Relaxed structures: HfO2

In HfO2, one Hf atom in 10 was replaced by Sc, Nb or Pd. All runs used one cell of 30 atoms, in which the atoms and the lattice relaxed.

HfO2 (I41/amd), relaxed in TPSS (VASP):
{"group": "I4_1/amd", "origin": 2, "cell": {"a": 4.002, "c": 10.563}, "sites": [["Hf", "4b", 0, 0.25, 0.375], ["O", "8e", 0, 0.25, 0.1731]]}

Sc substituting for Hf in HfO2 (I41/amd), 1 in 10, spin-polarized, relaxed in PBE (VASP):
{"group": "I-4", "cell": {"a": 8.984, "c": 10.539}, "sites": [["Hf", "2d", 0, 0.5, 0.75], ["Hf", "8g", 0.0998, 0.1984, 0.2481], ["Hf", "8g", 0.1005, 0.7004, 0.4997], ["O", "4e", 0, 0, 0.207], ["O", "4f", 0, 0.5, 0.5472], ["O", "8g", 0.0987, 0.7006, 0.2962], ["O", "8g", 0.1, 0.6995, 0.7028], ["O", "8g", 0.1004, 0.2, 0.4527], ["O", "8g", 0.1016, 0.2023, 0.0483], ["Sc", "2a", 0, 0, 0]]}

Sc substituting for Hf in HfO2 (I41/amd), 1 in 10, spin-polarized, relaxed in TPSS (VASP):
{"group": "I-4", "cell": {"a": 8.974, "c": 10.524}, "sites": [["Hf", "2d", 0, 0.5, 0.75], ["Hf", "8g", 0.0999, 0.1984, 0.2483], ["Hf", "8g", 0.1002, 0.7005, 0.4998], ["O", "4e", 0, 0, 0.2065], ["O", "4f", 0, 0.5, 0.5473], ["O", "8g", 0.0988, 0.7006, 0.2964], ["O", "8g", 0.0996, 0.6997, 0.7028], ["O", "8g", 0.1005, 0.2, 0.4524], ["O", "8g", 0.1015, 0.2025, 0.0481], ["Sc", "2a", 0, 0, 0]]}

Nb substituting for Hf in HfO2 (I41/amd), 1 in 10, spin-polarized, relaxed in PBE (VASP):
{"group": "I-4", "cell": {"a": 8.964, "c": 10.522}, "sites": [["Hf", "2d", 0, 0.5, 0.75], ["Hf", "8g", 0.1004, 0.7002, 0.5002], ["Hf", "8g", 0.1007, 0.2008, 0.2487], ["Nb", "2a", 0, 0, 0], ["O", "4e", 0, 0, 0.1959], ["O", "4f", 0, 0.5, 0.5477], ["O", "8g", 0.0983, 0.7012, 0.703], ["O", "8g", 0.0992, 0.1996, 0.4513], ["O", "8g", 0.1004, 0.7011, 0.2967], ["O", "8g", 0.1005, 0.2, 0.0468]]}

Nb substituting for Hf in HfO2 (I41/amd), 1 in 10, spin-polarized, relaxed in TPSS (VASP) (doubtful: differences from other cells or methods may come from unequal k-meshes, smearings or other settings):
{"group": "I-4", "cell": {"a": 8.965, "c": 10.524}, "sites": [["Hf", "2d", 0, 0.5, 0.75], ["Hf", "8g", 0.0995, 0.7003, 0.5], ["Hf", "8g", 0.1013, 0.2012, 0.249], ["Nb", "2a", 0, 0, 0], ["O", "4e", 0, 0, 0.1978], ["O", "4f", 0, 0.5, 0.5478], ["O", "8g", 0.0984, 0.7008, 0.7026], ["O", "8g", 0.0997, 0.7012, 0.2967], ["O", "8g", 0.0998, 0.1995, 0.4514], ["O", "8g", 0.1014, 0.2017, 0.0481]]}

Pd substituting for Hf in HfO2 (I41/amd), 1 in 10, relaxed in PBE (VASP):
{"group": "I-4", "cell": {"a": 8.967, "c": 10.432}, "sites": [["Hf", "2d", 0, 0.5, 0.75], ["Hf", "8g", 0.0978, 0.2, 0.2459], ["Hf", "8g", 0.1004, 0.7012, 0.5034], ["O", "4e", 0, 0, 0.1941], ["O", "4f", 0, 0.5, 0.5481], ["O", "8g", 0.0972, 0.1973, 0.4502], ["O", "8g", 0.0975, 0.7032, 0.706], ["O", "8g", 0.1002, 0.2001, 0.0399], ["O", "8g", 0.1028, 0.6991, 0.2986], ["Pd", "2a", 0, 0, 0]]}

Pd substituting for Hf in HfO2 (I41/amd), 1 in 10, relaxed in TPSS (VASP):
{"group": "I-4", "cell": {"a": 8.958, "c": 10.415}, "sites": [["Hf", "2d", 0, 0.5, 0.75], ["Hf", "8g", 0.0977, 0.1999, 0.2458], ["Hf", "8g", 0.1004, 0.7012, 0.5034], ["O", "4e", 0, 0, 0.1942], ["O", "4f", 0, 0.5, 0.548], ["O", "8g", 0.0972, 0.1973, 0.4501], ["O", "8g", 0.0975, 0.7032, 0.7061], ["O", "8g", 0.1001, 0.1999, 0.0399], ["O", "8g", 0.1027, 0.6991, 0.2987], ["Pd", "2a", 0, 0, 0]]}
